Relaxed structures: LuCo3B2

In LuCo3B2, a fraction x of the Co atoms was replaced by Ru. Every composition used one cell of 12 atoms with 6 of these sites, and the atoms and the lattice relaxed.

Lu2Co5RuB4 (Cmmm), relaxed in r2SCAN (VASP) (doubtful: the result may have an error that comes from the set-up or the analysis):
{"group": "Cmmm", "cell": {"a": 4.973, "b": 8.863, "c": 5.912}, "sites": [["B", "8n", 0, 0.3271, 0.2565], ["Co", "2c", 0, 0.5, 0.5], ["Co", "4e", 0.25, 0.25, 0], ["Co", "4f", 0.25, 0.25, 0.5], ["Lu", "4k", 0, 0, 0.2522], ["Ru", "2b", 0, 0.5, 0]]}

Lu2Co5RuB4 (Cmmm), relaxed in PBE (SIESTA) (doubtful: the result may have an error that comes from the set-up or the analysis):
{"group": "Cmmm", "cell": {"a": 4.987, "b": 8.875, "c": 6.028}, "sites": [["B", "8n", 0, 0.3273, 0.256], ["Co", "2c", 0, 0.5, 0.5], ["Co", "4e", 0.25, 0.25, 0], ["Co", "4f", 0.25, 0.25, 0.5], ["Lu", "4k", 0, 0, 0.2521], ["Ru", "2b", 0, 0.5, 0]]}

Lu2Co3Ru3B4 (Cmmm), relaxed in PBEsol (VASP):
{"group": "Cmmm", "cell": {"a": 5.279, "b": 9.021, "c": 5.839}, "sites": [["B", "8n", 0, 0.331, 0.2435], ["Co", "2c", 0, 0.5, 0.5], ["Co", "4e", 0.25, 0.25, 0], ["Lu", "4k", 0, 0, 0.2485], ["Ru", "2b", 0, 0.5, 0], ["Ru", "4f", 0.25, 0.25, 0.5]]}

Lu2Co3Ru3B4 (Cmmm), relaxed in r2SCAN (VASP):
{"group": "Cmmm", "cell": {"a": 5.303, "b": 9.074, "c": 5.866}, "sites": [["B", "8n", 0, 0.3311, 0.2431], ["Co", "2c", 0, 0.5, 0.5], ["Co", "4e", 0.25, 0.25, 0], ["Lu", "4k", 0, 0, 0.2485], ["Ru", "2b", 0, 0.5, 0], ["Ru", "4f", 0.25, 0.25, 0.5]]}

Lu2Co3Ru3B4 (Cmmm), relaxed in PBE (SIESTA):
{"group": "Cmmm", "cell": {"a": 5.337, "b": 9.123, "c": 5.909}, "sites": [["B", "8n", 0, 0.3311, 0.2562], ["Co", "2b", 0, 0.5, 0], ["Co", "4f", 0.25, 0.25, 0.5], ["Lu", "4k", 0, 0, 0.2513], ["Ru", "2c", 0, 0.5, 0.5], ["Ru", "4e", 0.25, 0.25, 0]]}

Lu2CoRu5B4 (Cmmm), relaxed in r2SCAN (VASP) (doubtful: the result may have an error that comes from the set-up or the analysis):
{"group": "Cmmm", "cell": {"a": 5.468, "b": 9.18, "c": 5.988}, "sites": [["B", "8n", 0, 0.3349, 0.2551], ["Co", "2c", 0, 0.5, 0.5], ["Lu", "4k", 0, 0, 0.2507], ["Ru", "2b", 0, 0.5, 0], ["Ru", "4e", 0.25, 0.25, 0], ["Ru", "4f", 0.25, 0.25, 0.5]]}

Lu2CoRu5B4 (Cmmm), relaxed in PBE (SIESTA) (doubtful: the result may have an error that comes from the set-up or the analysis):
{"group": "Cmmm", "cell": {"a": 5.494, "b": 9.241, "c": 6.018}, "sites": [["B", "8n", 0, 0.3346, 0.2455], ["Co", "2b", 0, 0.5, 0], ["Lu", "4k", 0, 0, 0.2495], ["Ru", "2c", 0, 0.5, 0.5], ["Ru", "4e", 0.25, 0.25, 0], ["Ru", "4f", 0.25, 0.25, 0.5]]}

LuRu3B2 (P6/mmm), relaxed in PBEsol (VASP):
{"group": "P6/mmm", "cell": {"a": 5.417, "c": 2.993}, "sites": [["B", "2c", "1/3", "2/3", 0], ["Lu", "1a", 0, 0, 0], ["Ru", "3g", 0, 0.5, 0.5]]}

LuRu3B2 (P6/mmm), relaxed in PBE (SIESTA):
{"group": "P6/mmm", "cell": {"a": 5.473, "c": 3.025}, "sites": [["B", "2c", "1/3", "2/3", 0], ["Lu", "1a", 0, 0, 0], ["Ru", "3g", 0, 0.5, 0.5]]}
